Crystal record: Ag6CdGe (P4/mmm)

Ag6CdGe was built from Ag6ZnGa (P4/mmm) by replacing Zn by Cd, then replacing Ga by Ge.

How was it computed?
We optimised the atoms and lattice with plane-wave r2SCAN, keeping the symmetry. For comparison we relaxed it with the hybrid HSE06, PBEsol and the machine-learned potential PET-OMat-S.

Computing times, on virtual CPUs of a shared AMD EPYC server
Method | k-points | One run
r2SCAN | 9×9×5 | 54 s on 1 CPU
PBEsol | 9×9×5 | 36 s on 1 CPU
r2SCAN+SOC | 9×9×5 | 70 s on 2 CPUs
HSE06 | 7×7×4 | 35 s on 6 CPUs
PET-OMat-S | n/a | under 1 s on 1 CPU
One run is the wall time to compute the 8-atom cell from scratch, at fixed geometry with those k-points, plus any analysis of its bands, orbitals and charges, which differs between methods.

r2SCAN: This metal's shear constants change too much with the k-mesh or smearing to give. HSE06 tends to make a metal's bands too wide and its moments too large, so a GGA is often nearer to measurement. The density of states is a broadened average over interpolated bands, and can be 20% or more from the value at the Fermi level itself.

Where are the atoms?
data_Ag6CdGe
_symmetry_space_group_name_H-M 'P4/mmm'
_symmetry_Int_Tables_number 123
_cell_length_a 4.125
_cell_length_b 4.125
_cell_length_c 8.28
_cell_angle_alpha 90
_cell_angle_beta 90
_cell_angle_gamma 90
loop_
_atom_site_label
_atom_site_fract_x
_atom_site_fract_y
_atom_site_fract_z
Cd1 0.5 0.5 0
Ge1 0.5 0.5 0.5
Ag1 0 0 0
Ag2 0 0 0.5
Ag3 0 0.5 0.2541

What does the calculation predict?
Property | r2SCAN | HSE06 | PBEsol | PET-OMat-S
Formation energy (eV/atom) | 0.047 | 0.034 | 0.004 | 0.018
Volume per atom (Å³) | 17.61 | 18.02 | 17.02 | 18.25
Bulk modulus (GPa) | 96 | 84 | 109 | 80
Density of states at E_F (states/eV per atom) | 0.28 | 0.32 | 0.29 | n/a
Highest phonon at Γ (cm⁻¹) | n/a | 149 | 164 | 146

It has no band gap in r2SCAN. It has none in HSE06 either.

What is known of its stability?
At 0 K, PBEsol finds no imaginary vibration at the zone centre. In r2SCAN it is unstable against its elements.